Crystal record: BaIrRhCu (R3m)

The starting structure is a calculated one from the Alexandria database (agm005212177).

How was it computed?
We optimised the atoms and lattice with plane-wave PBEsol in our DFT code, keeping the symmetry. We then ran the hybrid HSE06 (our DFT code) on the result. For comparison we relaxed it with the machine-learned potential PET-OMat-S and r2SCAN (our DFT code).

Computing times, on virtual CPUs of a shared AMD EPYC server
Method | k-points | One run
PBEsol (our DFT code) | 10×10×10 | 79 s on 1 CPU
r2SCAN (our DFT code) | 10×10×10 | 83 s on 1 CPU
HSE06 (our DFT code) | 10×10×10 | 83 s on 16 CPUs
PET-OMat-S | n/a | under 1 s on 1 CPU
PBEsol+DMFT (w2dynamics) | 10×10×10 | not given
One run is the wall time to compute the 4-atom cell from scratch, at fixed geometry with those k-points, plus any analysis of its bands, orbitals and charges, which differs between methods. DMFT's k-points and times are for primitive cells, which can have fewer atoms, and one run covers its bands and all the iterations of its loop.

HSE06 tends to make a metal's bands too wide and its moments too large, so a GGA is often nearer to measurement. The density of states is a broadened average over interpolated bands, and can be 20% or more from the value at the Fermi level itself. The spins were started parallel, and another order may lie lower.

Where are the atoms?
data_BaIrRhCu
_symmetry_space_group_name_H-M 'R3m'
_symmetry_Int_Tables_number 160
_cell_length_a 4.332
_cell_length_b 4.332
_cell_length_c 16.23
_cell_angle_alpha 90
_cell_angle_beta 90
_cell_angle_gamma 120
loop_
_atom_site_label
_atom_site_fract_x
_atom_site_fract_y
_atom_site_fract_z
Cu1 0 0 0.8153
Rh1 0 0 0.1857
Ba1 0 0 0.0007
Ir1 0 0 0.5096

What is known of its stability?
At 0 K, PBEsol finds no imaginary vibration at the zone centre.

What does the calculation predict?
Property | PBEsol | HSE06 | PET-OMat-S | r2SCAN
Formation energy (eV/atom) | −0.052 | n/a | −0.094 | −0.171
Spin moment per atom (μB) | 0.17 | 0.32 | n/a | 0.24
Volume per atom (Å³) | 21.98 | n/a | 23.02 | 22.68
Bulk modulus (GPa) | 90 | n/a | 78 | 89
Density of states at E_F (states/eV per atom) | 0.94 | 0.37 | n/a | 0.64
Shear modulus (GPa) | 35 | n/a | 28 | 34
Highest phonon at Γ (cm⁻¹) | 225 | n/a | 203 | 221

It has no band gap in PBEsol, and the states at the Fermi level are mainly Ir d and Rh d. It has none in HSE06 either. Local-orbital LDA in the program SIESTA disagrees on the spin moment per atom, giving 0.00 μB. Dynamical mean-field theory (PBEsol+DMFT in w2dynamics; U = 4.5 eV and J = 0.67 eV on Rh d) describes the paramagnet at 600 K. Such results depend on U and J. The paramagnet is a Fermi liquid. It has a mass enhancement of 1.1 and no large unscreened d moment.